BiFeO2S (Pmm2)

The starting structure is that of BiFeO3 (P4mm), with 1/3 of the O replaced by S in one ordered arrangement.

Method
rev-vdW-DF2: plane-wave DFT (VASP), gave the structure

Computing times, on virtual CPUs of a shared server
Method | k-points | One run
rev-vdW-DF2 (VASP) | 9×11×8 | 2.8 min on 8 CPUs
One run is the wall time to compute the 5-atom cell from scratch, at fixed geometry with those k-points, plus any analysis of its bands, orbitals and charges, which differs between methods.

A machine-learned potential finds that this structure, once disturbed, distorts and gains at least 320 meV per atom. The density of states is a broadened average over interpolated bands, and can be 20% or more from the value at the Fermi level itself. The formation energy's elemental references include the S8 molecule. The spins were started parallel, and another order may lie lower.

Structure
The crystal is orthorhombic (Pmm2). Its primitive cell in extended XYZ format, in Å:
5
Lattice="4.3419 0 0 0 3.5109 0 0 0 4.9958" pbc="T T T"
O 0 0 4.179
O 0 1.755 1.349
S 2.171 0 2.137
Fe 0 0 2.408
Bi 2.171 1.755 0.128

Properties
Method | Formation energy (eV/atom) | Spin moment per atom (μB) | Volume per atom (Å³) | Density of states at E_F (states/eV per atom)
rev-vdW-DF2 | −0.770 | 0.68 | 15.23 | 0.50

It has no band gap in rev-vdW-DF2, and the states at the Fermi level are mainly Fe d.